Crystal record: Sn8PbGe (P4/m)

This crystal was built from Al4Si (I4/m) by replacing Si by Pb, then replacing Al by Sn, then replacing 50% of the Pb by Ge in an ordered pattern.

The geometry is from PBEsol (our DFT code, 420 eV cutoff) under symmetry constraints. Values from the hybrid HSE06 (our DFT code) and the machine-learned potential MACE-MPA-0 follow a separate relaxation.

Computing times, on virtual CPUs of a shared AMD EPYC server
Method | k-points | One run
PBEsol (our DFT code) | 6×4×4 | 33 s on 1 CPU
r2SCAN (our DFT code) | 6×4×4 | 32 s on 1 CPU
MS-PBEl (VASP) | 6×4×4 | not given
HSE06 (our DFT code) | 6×4×4 | 51 s on 6 CPUs
HSEsol (our DFT code) | 6×4×4 | 46 s on 6 CPUs
MACE-MPA-0 | n/a | under 1 s on 1 CPU
One run is the wall time to compute the 10-atom cell from scratch, at fixed geometry with those k-points, plus any analysis of its bands, orbitals and charges, which differs between methods.

A machine-learned potential finds that this structure, once disturbed, distorts and gains at least 9 meV per atom. PBEsol: This metal's shear constants change too much with the k-mesh or smearing to give. HSE06 tends to make a metal's bands too wide and its moments too large, so a GGA is often nearer to measurement. The density of states is a broadened average over interpolated bands, and can be 20% or more from the value at the Fermi level itself.

data_Sn8PbGe
_symmetry_space_group_name_H-M 'P4/m'
_symmetry_Int_Tables_number 83
_cell_length_a 7.219
_cell_length_b 7.219
_cell_length_c 5.008
_cell_angle_alpha 90
_cell_angle_beta 90
_cell_angle_gamma 90
loop_
_atom_site_label
_atom_site_fract_x
_atom_site_fract_y
_atom_site_fract_z
Sn1 0.1894 0.383 0
Sn2 0.2908 0.0948 0.5
Ge1 0 0 0
Pb1 0.5 0.5 0.5

Method | Formation energy (eV/atom) | Volume per atom (Å³) | Bulk modulus (GPa) | Density of states within 0.4 eV of E_F (states/eV per atom)
PBEsol | 0.029 | 26.10 | n/a | 0.45
HSE06 | 0.190 | 26.82 | n/a | 0.39
MACE-MPA-0 | 0.079 | 27.27 | 51 | n/a

It has no band gap in PBEsol, and the states at the Fermi level are mainly Sn p. It has none in HSE06 or HSEsol either. With 8×5×5 k-points in place of 6×4×4, PBEsol gives a density of states within 0.4 eV of E_F of 0.55 states/eV per atom.

At 0 K, MACE-MPA-0 finds a vibration that is very soft or unstable. In PBEsol it is unstable against its elements.